Orthorhombic Ti3Ru3IrPt2Sn3 from first principles

Ti3Ru3IrPt2Sn3 was derived from TiRuIrSn (I-4m2) by replacing 66.7% of the Ir by Pt in an ordered pattern.

r2SCAN: meta-GGA DFT, gave the structure
PBEsol: plane-wave DFT, relaxed for itself
MACE-MPA-0: machine-learned potential, relaxed for itself

Computing times, on virtual CPUs of a shared AMD EPYC server
Method | k-points | One run
r2SCAN | 7×7×7 | 2.5 min on 1 CPU
PBEsol | 7×7×7 | 1.7 min on 1 CPU
MACE-MPA-0 | n/a | under 1 s on 1 CPU
One run is the wall time to compute the 12-atom cell from scratch, at fixed geometry with those k-points, plus any analysis of its bands, orbitals and charges, which differs between methods.

The density of states is a broadened average over interpolated bands, and can be 20% or more from the value at the Fermi level itself.

Formation energy (eV/atom): r2SCAN gives −0.634, PBEsol gives −0.601, MACE-MPA-0 gives −0.564
Volume per atom (Å³): r2SCAN gives 15.78, PBEsol gives 15.54, MACE-MPA-0 gives 15.90
Bulk modulus (GPa): r2SCAN gives 214, PBEsol gives 218, MACE-MPA-0 gives 201
Density of states within 0.4 eV of E_F (states/eV per atom): r2SCAN gives 0.32, PBEsol gives 0.39
Shear modulus (GPa): r2SCAN gives 89, PBEsol gives 85, MACE-MPA-0 gives 76

It has no band gap in r2SCAN, and the states at the Fermi level are mainly Ti d and Ru d.

At 0 K, PBEsol finds no imaginary vibration at the zone centre. Its r2SCAN energy of mixing from TiRuIrSn and TiRuPtSn in the I-4m2 structure is −3 meV/atom.

{"space_group": "Imm2 (No. 44)", "abc_angstrom": [4.153, 12.445, 7.33], "angles": [90, 90, 90], "sites": [["Ti", "4d", 0, 0.3352, 0.0048], ["Ti", "2a", 0, 0, 0.9891], ["Ru", "2b", 0.5, 0, 0.2521], ["Ru", "4d", 0, 0.1688, 0.7493], ["Sn", "4d", 0, 0.3331, 0.4976], ["Sn", "2a", 0, 0, 0.5052], ["Pt", "4d", 0, 0.1644, 0.2489], ["Ir", "2b", 0, 0.5, 0.2524]]}